EuNdSi9 (Pmmn)

The starting structure is that of Nd2Ge9 (Pmmn), with the Nd on one of its sites replaced by Eu, and Ge replaced by Si.

Method
VASP relaxed the atoms and the lattice in PBE+U, with PBE PAW potentials (Si, Nd_3, Eu), a 520 eV cutoff, Gaussian smearing of 0.1 eV, U = 6 eV on Eu f and 7×3×2 k-points along the computed cell's own vectors. The spins are collinear and spin–orbit coupling is left out, so no moment has an orbital part. An atom's moment is the part within a sphere round it, so the atoms' moments needn't add up to the cell's. In a test, a search of spin orders like the one below ended with antiparallel spins for three in four known antiferromagnets, and with parallel ones for seven in eight ferromagnets.

Computing times, on virtual CPUs of a shared Intel Xeon server
Method | k-points | Work | Runs | Total CPU time
PBE+U (VASP) | 7×3×2 | 1 cell of 22 atoms, relaxed | 6 | 8.6 h
A total includes any relaxation, mostly from another method's geometry, and further runs for band edges, spin states, other properties or references, whose cells and meshes can differ.

The 4f electrons of Nd are frozen in the core, as in Nd³⁺, so no computed moment includes theirs. By Hund's rules the free ion has 3.27 μB, from spin and orbit together, and a crystal's field can lower that. The PBE+U formation energy is against the pure elements, each relaxed by the same method, and has no fitted corrections. In a test on known compounds, such values lay typically 0.05 eV per atom from measured enthalpies, and over 0.18 in one case of ten. It doesn't show whether the crystal is stable against other compounds.

Structure
The crystal is orthorhombic (Pmmn). Its 22-atom cell in POSCAR format:
EuNdSi9
1.0
3.8037 0 0
0 9.0505 0
0 0 12.4334
Si Nd Eu
18 2 2
Direct
0.5 0.8023 0.2721
0.5 0.1977 0.2721
0 0.6977 0.7279
0 0.3023 0.7279
0.5 0.8507 0.7852
0.5 0.1493 0.7852
0 0.6493 0.2148
0 0.3507 0.2148
0.5 0.8291 0.4635
0.5 0.1709 0.4635
0 0.6709 0.5365
0 0.3291 0.5365
0.5 0.8237 0.9763
0.5 0.1763 0.9763
0 0.6763 0.0237
0 0.3237 0.0237
0.5 0.5 0.629
0 0 0.371
0.5 0.5 0.3882
0 0 0.6118
0.5 0.5 0.8682
0 0 0.1318

Spin moments in μB, without the 4f electrons of Nd, in the same order of atoms:
PBE+U: 0.01 0.01 −0.01 −0.01 0.00 0.00 0.00 0.00 0.00 0.00 0.00 0.00 0.02 0.02 −0.02 −0.02 −0.01 0.01 0.00 0.00 6.66 −6.66

Results
Property | Method and value
Net spin moment of the 22-atom cell, without the 4f electrons of Nd | PBE+U gives 0.00 μB
Formation energy | PBE+U gives −0.146 eV/atom
Volume | PBE+U gives 19.46 Å³ per atom

In PBE+U the state given has antiparallel spins that cancel, and no gap or one of under 0.1 eV. Its spins started with sizes of 7 μB on Eu. The crystal was first relaxed from a start with parallel spins, and one other pattern of signs was then tried at that geometry. That lay 6 meV per atom of Eu below the first state, so it was relaxed in its turn and is the one given. The first had parallel spins, with a net moment of 13.84 μB for this cell. So small a difference leaves the true order open. The relaxation kept the symmetry of the atoms and their starting spins. Any distortions of under 0.02 Å were then averaged out.